Relaxed structures: Ca2Ru3O8

In Ca2Ru3O8, one Ru atom in 6 (site 2 of 3) was replaced by V, Sb or Ir. All runs used one cell of 26 atoms, in which the atoms and the lattice relaxed.

V substituting for Ru (site 2 of 3) in Ca2Ru3O8 (P1), 1 in 6, spin-polarized, relaxed in r2SCAN:
26
Lattice="2.0129 -3.0244 -5.3473 -3.3233 3.0149 -5.2939 4.6352 6.0393 -0.0431" pbc="T T T"
O 1.769 3.216 -9.471
O -0.518 1.678 -9.343
Ru 1.201 1.672 -8.303
Ru 3.341 2.959 -8.329
V 0.844 4.93 -8.293
O 0.482 0.098 -7.254
O 0.189 3.13 -7.305
O 2.34 4.423 -7.304
O -2.224 1.635 -6.997
O 2.682 1.684 -7.009
Ca 3.305 5.969 -5.901
Ca 3.605 0.015 -5.836
Ca -3.26 2.981 -5.351
Ca 1.56 2.993 -5.363
O 4.827 2.982 -4.207
O 0.091 0.148 -4.089
O -0.286 3.163 -4.116
O 2.255 7.336 -4.11
O 2.658 1.395 -3.991
O 2.421 4.624 -4.034
Ru -0.796 1.677 -2.956
Ru 4.145 4.592 -3.024
Ru 1.739 -0.051 -2.938
O 3.141 6.063 -1.993
O 3.461 3.034 -1.852
O 0.794 1.399 -1.829

V substituting for Ru (site 2 of 3) in Ca2Ru3O8 (P1), 1 in 6, spin-polarized, relaxed in PBEsol (doubtful):
26
Lattice="2.0054 -3.017 -5.2885 -3.3078 3.0219 -5.2427 4.6026 6.0279 -0.0504" pbc="T T T"
O 1.737 3.263 -9.39
O -0.515 1.66 -9.277
Ru 3.317 2.996 -8.259
Ru 1.18 1.703 -8.232
V 0.804 4.944 -8.228
O 0.534 0.122 -7.175
O 0.152 3.147 -7.216
O 2.301 4.433 -7.228
O -2.226 1.578 -6.926
O 2.667 1.726 -6.941
Ca 3.31 5.938 -5.861
Ca 3.535 0.027 -5.786
Ca 1.332 8.987 -5.37
Ca 1.57 3.016 -5.335
O 4.788 3.015 -4.188
O 0.095 0.119 -4.048
O 2.623 1.393 -3.964
O 2.403 4.627 -3.995
O 2.25 7.363 -4.044
O -0.177 3.195 -3.941
Ru 4.125 4.556 -2.988
Ru 1.717 -0.076 -2.909
Ru -0.755 1.674 -2.943
O 3.119 6.031 -2.012
O 0.784 1.338 -1.808
O 3.406 3.048 -1.819

Sb substituting for Ru (site 2 of 3) in Ca2Ru3O8 (P1), 1 in 6, spin-polarized, relaxed in r2SCAN:
26
Lattice="1.98 -3.1023 -5.3019 -3.3882 3.1027 -5.3007 4.6598 6.2015 -0.009" pbc="T T T"
O 1.679 3.343 -9.393
O -0.612 1.731 -9.321
Ru 1.091 1.694 -8.262
Ru 3.331 3.043 -8.254
Sb 0.778 4.843 -8.254
O 0.45 0.106 -7.235
O 0.046 3.232 -7.212
O 2.399 4.503 -7.144
O -2.362 1.685 -6.977
O 2.648 1.741 -6.985
Ca 3.549 -0.005 -5.88
Ca 3.275 6.184 -5.855
Ca -3.352 3.088 -5.31
Ca 1.618 3.087 -5.293
O 0.051 0.173 -4.089
O 2.552 1.354 -4.058
O 4.791 3.2 -4.103
O 2.229 7.565 -4.075
O -0.21 3.232 -4.007
O 2.464 4.817 -3.998
Ru -0.827 1.723 -2.965
Ru 4.171 4.788 -2.963
Ru 1.653 -0.084 -2.939
O 3.13 6.231 -1.978
O 3.463 3.21 -1.874
O 0.774 1.378 -1.84

Sb substituting for Ru (site 2 of 3) in Ca2Ru3O8 (P1), 1 in 6, spin-polarized, relaxed in PBEsol (doubtful):
26
Lattice="1.9855 -3.1201 -5.2423 -3.3702 3.1101 -5.2247 4.6307 6.2108 -0.0093" pbc="T T T"
O 1.693 3.346 -9.308
O -0.579 1.692 -9.192
Ru 1.127 1.693 -8.168
Ru 3.32 3.06 -8.166
Sb 0.77 4.854 -8.15
O 0.533 0.123 -7.107
O 0.07 3.177 -7.116
O 2.392 4.493 -7.027
O 2.627 1.766 -6.884
O 2.273 7.847 -6.877
Ca 3.486 -0.019 -5.814
Ca 3.299 6.169 -5.788
Ca 1.276 9.294 -5.272
Ca 1.633 3.096 -5.208
O 4.779 3.226 -4.062
O 0.068 0.167 -4.017
O 2.533 1.323 -4.037
O 2.445 4.834 -3.97
O 2.227 7.594 -3.967
O -0.216 3.283 -3.927
Ru 1.658 -0.122 -2.89
Ru -0.809 1.751 -2.941
Ru 4.13 4.791 -2.922
O 3.112 6.247 -1.968
O 0.757 1.347 -1.855
O 3.392 3.226 -1.863

Ir substituting for Ru (site 2 of 3) in Ca2Ru3O8 (P1), 1 in 6, spin-polarized, relaxed in r2SCAN:
26
Lattice="1.9836 -3.1364 -5.2863 -3.3626 3.1055 -5.2542 4.6108 6.212 0.0034" pbc="T T T"
O 1.688 3.272 -9.322
O -0.596 1.725 -9.246
Ru 1.129 1.648 -8.199
Ru 3.307 2.992 -8.182
Ir 0.822 4.806 -8.227
O 0.409 0.059 -7.21
O 0.11 3.146 -7.225
O 2.402 4.44 -7.106
O 2.623 1.668 -6.918
O -2.335 1.751 -6.908
Ca 3.606 -0.041 -5.835
Ca 3.182 6.181 -5.825
Ca 1.578 3.08 -5.255
Ca -3.318 3.108 -5.229
O 0.051 0.191 -4.093
O -0.322 3.243 -4.069
O 2.526 1.368 -4.031
O 4.782 3.248 -3.972
O 2.425 4.802 -3.973
O 2.186 7.542 -4.02
Ru 1.667 -0.039 -2.95
Ru -0.829 1.722 -2.942
Ru 4.142 4.778 -2.924
O 3.473 3.228 -1.902
O 3.105 6.237 -1.917
O 0.752 1.415 -1.815

Ir substituting for Ru (site 2 of 3) in Ca2Ru3O8 (P1), 1 in 6, spin-polarized, relaxed in PBEsol (doubtful):
26
Lattice="1.9875 -3.1403 -5.1983 -3.3789 3.1221 -5.178 4.5904 6.2001 0.0041" pbc="T T T"
Ca 3.195 6.171 -10.363
O 1.653 3.29 -9.194
O -0.607 1.71 -9.103
Ru 1.121 1.652 -8.079
Ru 3.284 3.018 -8.067
Ir 0.773 4.802 -8.106
O 0.453 0.075 -7.083
O 0.081 3.136 -7.113
O 2.375 4.463 -6.999
O -2.365 1.743 -6.788
O 2.612 1.696 -6.799
Ca 3.558 -0.047 -5.752
Ca 3.174 6.184 -5.746
Ca 1.595 3.097 -5.192
O 0.051 0.179 -4.028
O 2.503 1.365 -3.974
O 4.738 3.247 -3.904
O -0.234 3.261 -3.887
O 2.394 4.819 -3.91
O 2.171 7.571 -3.939
Ru 1.667 -0.057 -2.902
Ru -0.815 1.724 -2.913
Ru 4.117 4.761 -2.881
O 3.435 3.209 -1.882
O 3.065 6.222 -1.919
O 0.734 1.361 -1.784
